Relaxed structures: MgPd3In3

One point defect at a time was put into MgPd3In3: Pd vacancy; In vacancy; Mg-on-In antisite. The perfect cell has 28 atoms. Its lattice was held, and the atoms relaxed.

MgPd3In3 (R-3m), relaxed in r2SCAN:
{"group": "R-3m", "cell": {"a": 9.114, "c": 5.553}, "sites": [["In", "9e", 0, 0.5, 0], ["Mg", "3a", 0, 0, 0], ["Pd", "9d", 0, 0.5, 0.5]]}

MgPd3In3 (R-3m), relaxed in PBEsol:
{"group": "R-3m", "cell": {"a": 9.065, "c": 5.517}, "sites": [["In", "9e", 0, 0.5, 0], ["Mg", "3a", 0, 0, 0], ["Pd", "9d", 0, 0.5, 0.5]]}

A neutral Pd vacancy in MgPd3In3 (R-3m), 28-atom cell, relaxed in r2SCAN:
{"group": "C2/m", "cell": {"a": 15.714, "b": 9.114, "c": 9.083, "beta": 125.03}, "sites": [["In", "4i", 0.1208, 0.5, 0.3742], ["In", "4i", 0.1271, 0, 0.8786], ["In", "8j", 0.1224, 0.249, 0.6214], ["In", "8j", 0.1256, 0.2492, 0.1265], ["Mg", "4i", 0.1227, 0.5, 0.8768], ["Mg", "4i", 0.1258, 0, 0.3739], ["Pd", "2a", 0, 0, 0], ["Pd", "4e", 0.25, 0.25, 0], ["Pd", "4f", 0.25, 0.25, 0.5], ["Pd", "4i", 0.2499, 0.5, 0.2543], ["Pd", "8j", 0.0019, 0.25, 0.7521]]}

A neutral Pd vacancy in MgPd3In3 (R-3m), 28-atom cell, relaxed in PBEsol:
{"group": "C2/m", "cell": {"a": 15.616, "b": 9.065, "c": 9.028, "beta": 124.99}, "sites": [["In", "4i", 0.1207, 0.5, 0.3753], ["In", "4i", 0.1272, 0, 0.878], ["In", "8j", 0.1222, 0.2502, 0.6213], ["In", "8j", 0.1257, 0.2496, 0.1266], ["Mg", "4i", 0.1224, 0.5, 0.8747], ["Mg", "4i", 0.1259, 0, 0.3744], ["Pd", "2a", 0, 0, 0], ["Pd", "4e", 0.25, 0.25, 0], ["Pd", "4f", 0.25, 0.25, 0.5], ["Pd", "4i", 0.2497, 0.5, 0.254], ["Pd", "8j", 0.0017, 0.249, 0.7527]]}

A neutral In vacancy in MgPd3In3 (R-3m), 28-atom cell, relaxed in r2SCAN:
{"group": "C2/m", "cell": {"a": 15.714, "b": 9.114, "c": 9.083, "beta": 125.03}, "sites": [["In", "2d", 0, 0.5, 0.5], ["In", "4e", 0.25, 0.25, 0], ["In", "4f", 0.25, 0.25, 0.5], ["In", "4i", 0.2479, 0, 0.7444], ["In", "8j", 0.0027, 0.2346, 0.2436], ["Mg", "2b", 0, 0.5, 0], ["Mg", "2c", 0, 0, 0.5], ["Mg", "4i", 0.2433, 0, 0.2461], ["Pd", "4i", 0.1243, 0.5, 0.3766], ["Pd", "4i", 0.1298, 0, 0.877], ["Pd", "8j", 0.1225, 0.2506, 0.6202], ["Pd", "8j", 0.1272, 0.2556, 0.1244]]}

A neutral In vacancy in MgPd3In3 (R-3m), 28-atom cell, relaxed in PBEsol:
{"group": "C2/m", "cell": {"a": 15.616, "b": 9.065, "c": 9.028, "beta": 124.99}, "sites": [["In", "2d", 0, 0.5, 0.5], ["In", "4e", 0.25, 0.25, 0], ["In", "4f", 0.25, 0.25, 0.5], ["In", "4i", 0.248, 0, 0.7444], ["In", "8j", 0.0028, 0.235, 0.2444], ["Mg", "2b", 0, 0.5, 0], ["Mg", "2c", 0, 0, 0.5], ["Mg", "4i", 0.2426, 0, 0.2463], ["Pd", "4i", 0.1242, 0.5, 0.3762], ["Pd", "4i", 0.1296, 0, 0.8769], ["Pd", "8j", 0.1227, 0.2508, 0.6211], ["Pd", "8j", 0.1269, 0.2552, 0.124]]}

A neutral Mg-on-In antisite in MgPd3In3 (R-3m), 28-atom cell, relaxed in r2SCAN:
{"group": "C2/m", "cell": {"a": 15.714, "b": 9.114, "c": 9.083, "beta": 125.03}, "sites": [["In", "2d", 0, 0.5, 0.5], ["In", "4e", 0.25, 0.25, 0], ["In", "4f", 0.25, 0.25, 0.5], ["In", "4i", 0.2493, 0, 0.748], ["In", "8j", 0.0017, 0.2444, 0.2497], ["Mg", "2a", 0, 0, 0], ["Mg", "2b", 0, 0.5, 0], ["Mg", "2c", 0, 0, 0.5], ["Mg", "4i", 0.2497, 0.5, 0.7489], ["Pd", "4i", 0.1237, 0.5, 0.3733], ["Pd", "4i", 0.1266, 0, 0.8789], ["Pd", "8j", 0.1243, 0.2497, 0.6248], ["Pd", "8j", 0.1251, 0.2492, 0.1234]]}

A neutral Mg-on-In antisite in MgPd3In3 (R-3m), 28-atom cell, relaxed in PBEsol:
{"group": "C2/m", "cell": {"a": 15.616, "b": 9.065, "c": 9.028, "beta": 124.99}, "sites": [["In", "2d", 0, 0.5, 0.5], ["In", "4e", 0.25, 0.25, 0], ["In", "4f", 0.25, 0.25, 0.5], ["In", "4i", 0.2492, 0, 0.7477], ["In", "8j", 0.0017, 0.2446, 0.2497], ["Mg", "2a", 0, 0, 0], ["Mg", "2b", 0, 0.5, 0], ["Mg", "2c", 0, 0, 0.5], ["Mg", "4i", 0.2497, 0.5, 0.7489], ["Pd", "4i", 0.1238, 0.5, 0.3735], ["Pd", "4i", 0.1267, 0, 0.8786], ["Pd", "8j", 0.1243, 0.2498, 0.6248], ["Pd", "8j", 0.1252, 0.2495, 0.1234]]}
